Relaxed structures: Mg4Zn4TeSSe6

In Mg4Zn4TeSSe6, every Zn atom was replaced by Sn or Hg. Each began in the structure of Mg4Zn4TeSSe6, and the atoms and the lattice relaxed within its symmetry.

Mg4Zn4TeSSe6 (Cm), relaxed in r2SCAN (VASP):
{"group": "Cm", "cell": {"a": 27.055, "b": 4.118, "c": 7.117, "beta": 94.81}, "sites": [["Mg", "2a", 0.2457, 0.5, 0.2515], ["Mg", "2a", 0.249, 0, 0.743], ["Mg", "2a", 0.37, 0, 0.1227], ["Mg", "2a", 0.3823, 0.5, 0.6275], ["S", "2a", 0.4745, 0.5, 0.6592], ["Se", "2a", 0.0935, 0.5, 0.5366], ["Se", "2a", 0.0958, 0, 0.0273], ["Se", "2a", 0.2117, 0, 0.4038], ["Se", "2a", 0.2167, 0.5, 0.9028], ["Se", "2a", 0.3407, 0.5, 0.2891], ["Se", "2a", 0.3445, 0, 0.7725], ["Te", "2a", 0.4722, 0, 0.1605], ["Zn", "2a", 0.0026, 0.5, 0.5244], ["Zn", "2a", 0.0046, 0, 0.9805], ["Zn", "2a", 0.1204, 0, 0.3739], ["Zn", "2a", 0.1257, 0.5, 0.8746]]}

Mg4Hg4TeSSe6 (Cm), relaxed in r2SCAN (VASP):
{"group": "Cm", "cell": {"a": 28.124, "b": 4.316, "c": 7.453, "beta": 94.93}, "sites": [["Hg", "2a", 0.0043, 0.5, 0.4863], ["Hg", "2a", 0.3669, 0, 0.1248], ["Hg", "2a", 0.3763, 0.5, 0.6222], ["Hg", "2a", 0.4973, 0.5, 0.0192], ["Mg", "2a", 0.1239, 0, 0.3726], ["Mg", "2a", 0.1352, 0.5, 0.8787], ["Mg", "2a", 0.2477, 0.5, 0.2556], ["Mg", "2a", 0.2505, 0, 0.7432], ["S", "2a", 0.0359, 0, 0.3453], ["Se", "2a", 0.1555, 0.5, 0.2245], ["Se", "2a", 0.1584, 0, 0.7121], ["Se", "2a", 0.2721, 0, 0.0908], ["Se", "2a", 0.2789, 0.5, 0.5921], ["Se", "2a", 0.4029, 0.5, 0.9737], ["Se", "2a", 0.4081, 0, 0.4607], ["Te", "2a", 0.0361, 0.5, 0.8481]]}

Mg4Sn4TeSSe6 (Cm), held on the lattice of Mg4Zn4TeSSe6, relaxed in PBEsol (VASP):
{"group": "Cm", "cell": {"a": 27.011, "b": 4.101, "c": 7.087, "beta": 94.81}, "sites": [["Mg", "2a", 0.2538, 0, 0.7036], ["Mg", "2a", 0.2549, 0.5, 0.21], ["Mg", "2a", 0.3791, 0, 0.008], ["Mg", "2a", 0.3818, 0.5, 0.5262], ["S", "2a", 0.4487, 0.5, 0.8287], ["Se", "2a", 0.0729, 0.5, 0.3314], ["Se", "2a", 0.1092, 0, 0.0258], ["Se", "2a", 0.2209, 0, 0.3584], ["Se", "2a", 0.2246, 0.5, 0.8663], ["Se", "2a", 0.3432, 0, 0.6714], ["Se", "2a", 0.3453, 0.5, 0.1719], ["Sn", "2a", 0.006, 0.5, 0.7224], ["Sn", "2a", 0.0087, 0, 0.1706], ["Sn", "2a", 0.1262, 0.5, 0.8031], ["Sn", "2a", 0.1293, 0, 0.4797], ["Te", "2a", 0.4455, 0, 0.3724]]}
